ScAgF4 (P21/c)

The starting structure is a calculated one from the Alexandria database (agm003750375).

Method
The geometry is from r2SCAN (our DFT code, 500 eV cutoff) under symmetry constraints. Values from the hybrid HSE06 (our DFT code), PBEsol (our DFT code) and the machine-learned potential PET-MAD-S 1.6 follow a separate relaxation.

Computing times, on virtual CPUs of a shared Intel Xeon server
Method | k-points | One run
r2SCAN (our DFT code) | 4×5×5 | 2.1 min on 1 CPU
r2SCAN (VASP) | 4×5×5 | not given
PBEsol (our DFT code) | 4×5×5 | 78 s on 1 CPU
r2SCAN+D3(BJ) (our DFT code) | 4×5×5 | 1.7 min on 1 CPU
HSE06 (our DFT code) | 4×5×5 | 3.5 min on 2 CPUs
HISS (our DFT code) | 3×3×3 | 2.9 min on 1 CPU
PET-MAD-S 1.6 | n/a | under 1 s on 1 CPU
One run is the wall time to compute the 12-atom cell from scratch, at fixed geometry with those k-points, plus any analysis of its bands, orbitals and charges, which differs between methods. Semilocal runs correct the energies, forces and stresses of HISS (our DFT code) for a coarse k-mesh, and a single run's time leaves them out.

Properties
Property | r2SCAN | HSE06 | PBEsol | PET-MAD-S 1.6
Band gap (eV) | 2.74 | 4.31 | 2.13 | n/a
Formation energy (eV/atom) | −3.214 | −3.159 | −2.902 | −3.229
Volume per atom (Å³) | 14.27 | 15.51 | 14.44 | 14.40
Bulk modulus (GPa) | n/a | n/a | 31 | 34
Harmonic-mean electron mass (m_e) | 0.638 | n/a | 0.629 | n/a
Harmonic-mean hole mass (m_e) | 3.07 | n/a | 2.60 | n/a
Shear modulus (GPa) | n/a | n/a | 16 | 17
Debye temperature from elasticity (K) | n/a | n/a | 259 | 266
Highest TO phonon at Γ (cm⁻¹) | n/a | n/a | 557 | 565

In r2SCAN the gap is indirect; the valence edge is mainly Ag d and F p; the conduction edge is mainly Ag s.

Stability
At 0 K, PBEsol finds no imaginary vibration at the zone centre, though PET-MAD-S 1.6 finds a vibration that is very soft or unstable.

Structure
Monoclinic, P21/c (No. 14), with a = 5.923 Å, b = 5.211 Å, c = 5.623 Å, β = 99.5°
F 4e (0.191, 0.143, 0.398), 4e (0.602, 0.193, 0.219)
Sc 2d (1/2, 0, 1/2)
Ag 2a (0, 0, 0)

Sc has 6 F at 1.97 to 2.05 Å; Ag has 4 F at 2.30 to 2.45 Å.